Relaxed structures: ZrZn2

In ZrZn2, one Zn atom in 16 was replaced by Ag, Cd or In. All runs used one cell of 24 atoms, in which the atoms and the lattice relaxed.

ZrZn2 (Fd-3m), relaxed in r2SCAN+rVV10:
{"group": "Fd-3m", "origin": 2, "cell": {"a": 7.312}, "sites": [["Zn", "16c", 0, 0, 0], ["Zr", "8b", 0.125, 0.125, 0.625]]}

Ag substituting for Zn in ZrZn2 (Fd-3m), 1 in 16, relaxed in r2SCAN:
{"group": "R-3m", "cell": {"a": 10.429, "c": 12.734}, "sites": [["Ag", "3a", 0, 0, 0], ["Zn", "9e", 0, 0.5, 0], ["Zn", "18g", 0, 0.2503, 0.5], ["Zn", "18h", 0.0839, 0.1679, 0.1686], ["Zr", "6c", 0, 0, 0.3771], ["Zr", "18h", 0.0029, 0.5015, 0.3755]]}

Ag substituting for Zn in ZrZn2 (Fd-3m), 1 in 16, relaxed in PBEsol:
{"group": "R-3m", "cell": {"a": 10.339, "c": 12.633}, "sites": [["Ag", "3a", 0, 0, 0], ["Zn", "9e", 0, 0.5, 0], ["Zn", "18g", 0, 0.2502, 0.5], ["Zn", "18h", 0.0839, 0.1678, 0.1686], ["Zr", "6c", 0, 0, 0.3772], ["Zr", "18h", 0.0027, 0.5013, 0.3756]]}

Ag substituting for Zn in ZrZn2 (Fd-3m), 1 in 16, relaxed in r2SCAN+rVV10:
{"group": "R-3m", "cell": {"a": 10.384, "c": 12.684}, "sites": [["Ag", "3a", 0, 0, 0], ["Zn", "9e", 0, 0.5, 0], ["Zn", "18g", 0, 0.2503, 0.5], ["Zn", "18h", 0.0839, 0.1678, 0.1686], ["Zr", "6c", 0, 0, 0.377], ["Zr", "18h", 0.0029, 0.5014, 0.3755]]}

Cd substituting for Zn in ZrZn2 (Fd-3m), 1 in 16, relaxed in r2SCAN:
{"group": "R-3m", "cell": {"a": 10.445, "c": 12.798}, "sites": [["Cd", "3b", 0, 0, 0.5], ["Zn", "9d", 0, 0.5, 0.5], ["Zn", "18f", 0, 0.25, 0], ["Zn", "18h", 0.0845, 0.1689, 0.6708], ["Zr", "6c", 0, 0, 0.1229], ["Zr", "18h", 0.0043, 0.5022, 0.8754]]}

Cd substituting for Zn in ZrZn2 (Fd-3m), 1 in 16, relaxed in PBEsol:
{"group": "R-3m", "cell": {"a": 10.352, "c": 12.694}, "sites": [["Cd", "3b", 0, 0, 0.5], ["Zn", "9d", 0, 0.5, 0.5], ["Zn", "18f", 0, 0.25, 0], ["Zn", "18h", 0.0844, 0.1688, 0.6708], ["Zr", "6c", 0, 0, 0.123], ["Zr", "18h", 0.0041, 0.5021, 0.8754]]}

Cd substituting for Zn in ZrZn2 (Fd-3m), 1 in 16, relaxed in r2SCAN+rVV10:
{"group": "R-3m", "cell": {"a": 10.4, "c": 12.743}, "sites": [["Cd", "3b", 0, 0, 0.5], ["Zn", "9d", 0, 0.5, 0.5], ["Zn", "18f", 0, 0.25, 0], ["Zn", "18h", 0.0845, 0.1689, 0.6707], ["Zr", "6c", 0, 0, 0.123], ["Zr", "18h", 0.0044, 0.5022, 0.8754]]}

In substituting for Zn in ZrZn2 (Fd-3m), 1 in 16, relaxed in r2SCAN:
{"group": "R-3m", "cell": {"a": 10.436, "c": 12.868}, "sites": [["In", "3b", 0, 0, 0.5], ["Zn", "9d", 0, 0.5, 0.5], ["Zn", "18f", 0, 0.2498, 0], ["Zn", "18h", 0.0846, 0.1692, 0.673], ["Zr", "6c", 0, 0, 0.1232], ["Zr", "18h", 0.0031, 0.5016, 0.8752]]}

In substituting for Zn in ZrZn2 (Fd-3m), 1 in 16, relaxed in PBEsol:
{"group": "R-3m", "cell": {"a": 10.344, "c": 12.763}, "sites": [["In", "3b", 0, 0, 0.5], ["Zn", "9d", 0, 0.5, 0.5], ["Zn", "18f", 0, 0.2498, 0], ["Zn", "18h", 0.0846, 0.1691, 0.673], ["Zr", "6c", 0, 0, 0.1233], ["Zr", "18h", 0.0031, 0.5015, 0.8752]]}

In substituting for Zn in ZrZn2 (Fd-3m), 1 in 16, relaxed in r2SCAN+rVV10:
{"group": "R-3m", "cell": {"a": 10.391, "c": 12.815}, "sites": [["In", "3b", 0, 0, 0.5], ["Zn", "9d", 0, 0.5, 0.5], ["Zn", "18f", 0, 0.2498, 0], ["Zn", "18h", 0.0846, 0.1692, 0.6729], ["Zr", "6c", 0, 0, 0.123], ["Zr", "18h", 0.0033, 0.5017, 0.8752]]}
